Relaxed structures: Ga2AlAs2Sb

Films of Ga2AlAs2Sb with (11-20) faces were cut to different thicknesses. Each has the bulk's composition, and bare surfaces. Indices refer to the conventional cell of the ordered crystal (P3m1). The in-plane lattice was held at the bulk's, and all atoms relaxed.

Ga2AlAs2Sb (P3m1), relaxed in PBE (GPAW):
{"group": "P3m1", "cell": {"a": 4.179, "c": 10.229}, "sites": [["Al", "1a", 0, 0, 0.0007], ["As", "1a", 0, 0, 0.7575], ["As", "1b", "1/3", "2/3", 0.0752], ["Ga", "1b", "1/3", "2/3", 0.3198], ["Ga", "1c", "2/3", "1/3", 0.6794], ["Sb", "1c", "2/3", "1/3", 0.4174]]}

The (11-20) surface of Ga2AlAs2Sb (P3m1), 4.2 Å film, relaxed in PBE (GPAW):
12
Lattice="10.2288 0 0 0 7.2388 0 0 0 15.0897" pbc="T T F"
Sb 5.844 6.213 6.05
As 9.286 1.433 6.344
As 2.377 3.771 6.342
Ga 3.46 5.834 7.213
Ga 7.018 1.042 7.265
Al 0.144 3.423 7.32
Ga 7.018 4.662 7.825
Al 0.144 7.043 7.77
Ga 3.46 2.215 7.877
As 2.377 0.152 8.748
As 9.286 5.052 8.746
Sb 5.844 2.593 9.04

The (11-20) surface of Ga2AlAs2Sb (P3m1), 6.3 Å film, relaxed in PBE (GPAW):
18
Lattice="10.2288 0 0 0 7.2388 0 0 0 17.1793" pbc="T T F"
Sb 5.992 5.962 6.1
As 2.473 3.614 6.326
As 9.483 1.209 6.357
Ga 7.063 1.036 6.833
Ga 3.437 5.833 6.908
Al 0.122 3.425 7
As 2.398 0.155 8.59
Al 10.109 0.218 8.59
Ga 3.101 2.623 8.59
Sb 5.817 2.604 8.59
As 9.301 5.032 8.59
Ga 6.752 5.12 8.59
Al 0.122 3.425 10.179
Ga 7.063 1.036 10.346
Ga 3.437 5.833 10.271
As 9.483 1.209 10.823
As 2.473 3.614 10.853
Sb 5.992 5.962 11.08

The (11-20) surface of Ga2AlAs2Sb (P3m1), 8.4 Å film, relaxed in PBE (GPAW):
24
Lattice="10.2288 0 0 0 7.2388 0 0 0 19.269" pbc="T T F"
Sb 5.959 5.981 5.996
As 9.485 1.213 6.356
As 2.497 3.602 6.355
Ga 7.085 0.963 6.904
Ga 3.472 5.797 7.018
Al 0.182 3.37 7.133
Ga 6.831 5.001 8.362
Al 10.13 0.137 8.503
Ga 3.207 2.52 8.509
As 2.406 0.108 8.652
Sb 5.891 2.53 8.656
As 9.343 4.972 8.659
As 9.343 1.353 10.61
As 2.406 3.728 10.617
Sb 5.891 6.149 10.613
Al 10.13 3.757 10.766
Ga 3.207 6.139 10.76
Ga 6.831 1.382 10.907
Al 0.182 6.99 12.136
Ga 3.472 2.177 12.25
Ga 7.085 4.582 12.365
As 9.485 4.832 12.913
As 2.497 7.221 12.914
Sb 5.959 2.362 13.273

The (11-20) surface of Ga2AlAs2Sb (P3m1), 10.4 Å film, relaxed in PBE (GPAW):
30
Lattice="10.2288 0 0 0 7.2388 0 0 0 21.3586" pbc="T T F"
Sb 5.99 5.924 6.013
As 9.525 1.177 6.396
As 2.512 3.578 6.387
Ga 7.107 0.93 6.84
Ga 3.498 5.775 7.012
Al 0.193 3.353 7.133
Ga 6.827 4.981 8.412
Sb 5.885 2.512 8.535
As 2.428 0.1 8.632
Al 10.161 0.12 8.562
Ga 3.199 2.519 8.569
As 9.337 4.968 8.632
Ga 6.906 1.315 10.679
As 9.418 1.292 10.679
As 2.404 3.698 10.679
Al 10.121 3.725 10.679
Ga 3.239 6.104 10.679
Sb 5.924 6.095 10.679
As 2.428 0.1 12.727
As 9.337 4.968 12.726
Al 10.161 0.12 12.796
Ga 3.199 2.519 12.79
Sb 5.885 2.512 12.824
Ga 6.827 4.981 12.947
Al 0.193 3.353 14.226
Ga 3.498 5.775 14.347
Ga 7.107 0.93 14.518
As 9.525 1.177 14.963
As 2.512 3.578 14.971
Sb 5.99 5.924 15.346
